Relaxed structures: SnGeSi2O8

In SnGeSi2O8, one Sn atom in 4 was replaced by In, Sb or Bi. All runs used one cell of 48 atoms, in which the atoms and the lattice relaxed.

In substituting for Sn in SnGeSi2O8 (Pm), 1 in 4, relaxed in PBEsol (VASP):
48
Lattice="-4.3717 5.7359 0.0078 -4.3717 -5.7359 0.0078 4.3559 0 8.9333" pbc="T T T"
Si 0 -0.012 0.148
Si -4.372 -2.856 0.156
Si -4.373 0.014 0.169
Si -4.373 2.854 0.169
O -5.235 -1.418 0.98
O -0.863 -1.45 0.973
O -5.267 1.434 0.988
O -0.864 1.434 0.963
O -3.055 -2.862 1.382
O -7.427 -0.006 1.39
O -3.037 0.001 1.387
O -3.037 2.867 1.387
Si -6.562 -1.435 2.191
Si -2.19 -1.433 2.183
Si -6.578 1.434 2.197
Si -2.176 1.434 2.181
O -1.408 -2.866 2.977
O -5.78 -0.001 2.985
O -1.385 -0.005 2.978
O -1.385 2.873 2.978
O -3.477 -4.302 3.445
O -3.473 -1.422 3.439
O -3.442 1.434 3.436
O -3.473 4.29 3.439
Ge -4.365 -2.86 4.327
Ge -4.369 0.008 4.306
Ge 0.006 -0.008 4.32
Ge -4.369 2.86 4.306
O -0.818 -4.302 5.108
O -0.861 -1.452 5.14
O -0.856 1.434 5.148
O -0.861 4.32 5.14
O -3.172 -2.833 5.742
O 1.2 -0.035 5.734
O -3.137 -0.005 5.782
O -3.137 2.873 5.782
Sn -2.184 -1.46 6.77
Sn 2.188 -1.408 6.762
Sn -2.185 1.434 6.772
In 2.189 1.434 6.767
O -1.171 -2.831 7.803
O -1.213 -0.004 7.776
O 3.201 -0.037 7.795
O -1.213 2.872 7.776
O 0.787 -1.41 8.324
O -3.592 1.434 8.324
O 0.787 4.278 8.324
O 0.736 1.434 8.354

Sb substituting for Sn in SnGeSi2O8 (Pm), 1 in 4, relaxed in PBEsol (VASP):
48
Lattice="-4.3738 5.7517 -0.0039 -4.3738 -5.7517 -0.0039 4.3817 0 8.94" pbc="T T T"
Si -4.35 -2.878 0.172
Si -4.374 -0.01 0.161
Si 0.023 0.002 0.175
Si -4.374 2.885 0.161
O -5.237 -1.436 0.958
O -0.863 -1.44 0.962
O -5.237 1.438 0.951
O -0.86 1.438 0.961
O -3.036 -2.875 1.377
O -7.41 0 1.373
O -3.041 0 1.368
O -3.041 2.875 1.368
Si -6.56 -1.436 2.169
Si -2.187 -1.44 2.173
Si -6.553 1.438 2.178
Si -2.193 1.438 2.163
O -1.393 -2.877 2.974
O -5.766 0.001 2.971
O -1.399 -0.001 2.966
O -1.399 2.877 2.966
O -3.465 -4.314 3.439
O -3.46 -1.438 3.437
O -3.457 1.438 3.437
O -3.46 4.314 3.437
Ge -4.392 -2.876 4.273
Ge -4.36 -0.005 4.285
Ge -0.018 0.001 4.276
Ge -4.36 2.881 4.285
O -0.834 -4.314 5.149
O -0.842 1.438 5.146
O -0.836 -1.443 5.151
O -0.836 4.319 5.151
O -3.149 -2.883 5.768
O -3.138 0.001 5.773
O 1.224 0.007 5.772
O -3.138 2.875 5.773
Sn -2.169 -1.434 6.765
Sn 2.205 -1.442 6.768
Sn -2.167 1.438 6.767
Sb 2.206 1.438 6.77
O -1.169 -2.871 7.78
O -1.17 0 7.762
O 3.205 -0.005 7.784
O -1.17 2.876 7.762
O -3.574 -1.436 8.308
O 0.8 -1.44 8.312
O -3.571 1.438 8.311
O 0.799 1.438 8.308

Bi substituting for Sn in SnGeSi2O8 (Pm), 1 in 4, spin-polarized, relaxed in PBEsol (VASP):
48
Lattice="-4.3758 5.7646 -0.0001 -4.3758 -5.7646 -0.0001 4.3761 0 8.9873" pbc="T T T"
Si -4.342 -2.87 0.177
Si -4.385 -0.003 0.19
Si 0.034 -0.013 0.177
Si -4.385 2.885 0.19
O -0.868 1.441 0.949
O -0.859 -1.456 0.977
O -5.235 -1.426 0.977
O -5.271 1.441 0.986
O -3.051 -2.881 1.399
O -7.427 -0.001 1.399
O -3.039 -0.003 1.396
O -3.039 2.885 1.396
Si -6.564 -1.439 2.187
Si -2.188 -1.444 2.187
Si -6.57 1.441 2.209
Si -2.184 1.441 2.169
O -1.4 -2.878 2.987
O -5.775 -0.004 2.986
O -1.386 -0.003 2.977
O -1.386 2.885 2.977
O -3.433 1.441 3.447
O -3.47 -4.323 3.479
O -3.468 -1.437 3.453
O -3.468 4.32 3.453
Ge -4.407 -2.873 4.301
Ge -4.354 -0.004 4.287
Ge -0.031 -0.009 4.301
Ge -4.354 2.887 4.287
O -0.812 -4.323 5.082
O -0.868 -1.465 5.152
O -0.842 1.441 5.178
O -0.868 4.348 5.152
O -3.209 -2.793 5.771
O 1.167 -0.089 5.771
O -3.146 0.012 5.81
O -3.146 2.871 5.81
Sn 2.2 -1.462 6.805
Sn -2.176 -1.42 6.805
Sn -2.175 1.441 6.811
Bi 2.2 1.441 6.8
O -1.119 -2.788 7.84
O 3.257 -0.094 7.84
O -1.181 0.008 7.808
O -1.181 2.875 7.808
O -3.552 -1.466 8.385
O 0.824 -1.416 8.385
O -3.579 1.441 8.364
O 0.751 1.441 8.437
